Relaxed structures: Cs2PbTe2

In Cs2PbTe2, every Pb atom was replaced by Ge, Sr or Ba. Each began in the structure of Cs2PbTe2, and the atoms and the lattice relaxed within its symmetry.

Cs2GeTe2 (Ibam), unstable to distortion according to a learned potential, relaxed in PBEsol (GPAW):
{"group": "Ibam", "cell": {"a": 7.845, "b": 15.279, "c": 7.48}, "sites": [["Cs", "8j", 0.1785, 0.3566, 0.5], ["Ge", "4a", 0, 0, 0.25], ["Te", "8j", 0.1918, 0.1059, 0.5]]}

Cs2GeTe2 (Ibam), unstable to distortion according to a learned potential, relaxed in r2SCAN (VASP):
{"group": "Ibam", "cell": {"a": 7.997, "b": 15.559, "c": 7.59}, "sites": [["Cs", "8j", 0.1782, 0.3564, 0.5], ["Ge", "4a", 0, 0, 0.25], ["Te", "8j", 0.1906, 0.105, 0.5]]}

Cs2SrTe2 (Ibam), relaxed in PBEsol (GPAW):
{"group": "Ibam", "cell": {"a": 8.783, "b": 14.924, "c": 7.911}, "sites": [["Cs", "8j", 0.141, 0.3543, 0.5], ["Sr", "4a", 0, 0, 0.25], ["Te", "8j", 0.2172, 0.107, 0.5]]}

Cs2SrTe2 (Ibam), relaxed in r2SCAN (VASP):
{"group": "Ibam", "cell": {"a": 8.859, "b": 15.292, "c": 8.057}, "sites": [["Cs", "8j", 0.1425, 0.3536, 0.5], ["Sr", "4a", 0, 0, 0.25], ["Te", "8j", 0.2137, 0.1068, 0.5]]}

Cs2BaTe2 (Ibam), unstable to distortion according to a learned potential, relaxed in PBEsol (GPAW):
{"group": "Ibam", "cell": {"a": 9.157, "b": 14.723, "c": 8.216}, "sites": [["Ba", "4a", 0, 0, 0.25], ["Cs", "8j", 0.1315, 0.3558, 0.5], ["Te", "8j", 0.2271, 0.1088, 0.5]]}

Cs2BaTe2 (Ibam), unstable to distortion according to a learned potential, relaxed in r2SCAN (VASP):
{"group": "Ibam", "cell": {"a": 9.242, "b": 15.078, "c": 8.374}, "sites": [["Ba", "4a", 0, 0, 0.25], ["Cs", "8j", 0.1329, 0.3551, 0.5], ["Te", "8j", 0.2241, 0.1085, 0.5]]}

Cs2BaTe2 (Ibam), held on the lattice of Cs2PbTe2, relaxed in HSE06 (VASP):
{"group": "Ibam", "cell": {"a": 8.453, "b": 15.621, "c": 7.863}, "sites": [["Ba", "4a", 0, 0, 0.25], ["Cs", "8j", 0.1563, 0.351, 0.5], ["Te", "8j", 0.2269, 0.1159, 0.5]]}

Cs2BaTe2 (Ibam), held on the lattice of Cs2PbTe2, relaxed in PBEsol (GPAW):
{"group": "Ibam", "cell": {"a": 8.19, "b": 15.46, "c": 7.734}, "sites": [["Ba", "4a", 0, 0, 0.25], ["Cs", "8j", 0.1658, 0.3519, 0.5], ["Te", "8j", 0.2295, 0.1184, 0.5]]}

Cs2BaTe2 (Ibam), held on the lattice of Cs2PbTe2, relaxed in r2SCAN (VASP):
{"group": "Ibam", "cell": {"a": 8.314, "b": 15.775, "c": 7.873}, "sites": [["Ba", "4a", 0, 0, 0.25], ["Cs", "8j", 0.1655, 0.3511, 0.5], ["Te", "8j", 0.2266, 0.1174, 0.5]]}
